Relaxed structures: HfWO4

Films of HfWO4 with (001) faces were cut to different thicknesses. Each has the bulk's composition, and bare surfaces. Indices refer to the conventional cell of the ordered crystal (P21/c). On the tetragonal axes of the simpler crystal in which Hf and W aren't told apart, (001) is of the type {101}. The in-plane lattice was held at the bulk's, and all atoms relaxed.

HfWO4 (P21/c), relaxed in LDA (GPAW):
{"group": "P2_1/c", "cell": {"a": 5.649, "b": 4.802, "c": 5.678, "beta": 116.42}, "sites": [["Hf", "2a", 0, 0, 0], ["O", "4e", 0.1585, 0.6985, 0.8616], ["O", "4e", 0.3701, 0.2141, 0.1641], ["W", "2d", 0.5, 0, 0.5]]}

The (001) surface of HfWO4 (P21/c), 5.1 Å film, relaxed in LDA (GPAW):
12
Lattice="5.6524 0 0 0 4.7999 0 0 0 17.2102" pbc="T T F"
O 5.538 3.676 6.488
O 2.527 3.764 6.894
Hf 4.149 2.676 7.387
O 5.588 1.157 7.702
W 1.06 4.286 7.859
O 2.74 1.241 8.229
O 4.78 3.641 8.981
W 0.808 1.886 9.351
O 1.932 3.557 9.508
Hf 3.371 0.276 9.823
O 4.993 1.364 10.316
O 1.983 1.276 10.722

The (001) surface of HfWO4 (P21/c), 7.7 Å film, relaxed in LDA (GPAW):
18
Lattice="5.6524 0 0 0 4.7999 0 0 0 19.7634" pbc="T T F"
O 5.371 3.617 6.477
O 2.442 3.151 6.985
W 1.082 4.174 7.521
Hf 4.262 2.246 7.585
O 3.065 0.677 7.965
O 0.298 1.076 8.058
O 4.16 3.143 9.331
O 1.333 3.996 9.443
Hf 3.13 0 9.882
W 0.303 2.4 9.882
O 4.926 0.804 10.321
O 2.099 1.657 10.432
O 0.308 3.724 11.705
O 3.194 4.122 11.798
W 5.177 0.626 12.243
Hf 1.997 2.554 12.178
O 3.817 1.649 12.778
O 0.888 1.183 13.286

The (001) surface of HfWO4 (P21/c), 10.2 Å film, relaxed in LDA (GPAW):
24
Lattice="5.6524 0 0 0 4.7999 0 0 0 22.3165" pbc="T T F"
O 5.396 3.741 6.563
O 2.436 3.33 6.957
Hf 4.208 2.402 7.592
W 1.095 4.273 7.657
O 2.971 0.834 8.037
O 0.218 1.154 8.12
O 4.061 3.362 9.312
O 1.398 4.069 9.529
W 0.212 2.53 9.757
Hf 3.189 0.313 9.974
O 1.879 1.716 10.508
O 4.952 1.077 10.688
O 0.045 3.477 11.629
O 3.119 4.116 11.808
Hf 1.809 2.712 12.342
W 4.785 0.13 12.559
O 3.6 1.669 12.788
O 0.937 0.962 13.004
O 4.78 3.554 14.196
O 2.027 3.234 14.279
Hf 0.79 0.002 14.724
W 3.903 1.873 14.659
O 2.561 0.93 15.36
O 5.254 1.341 15.753
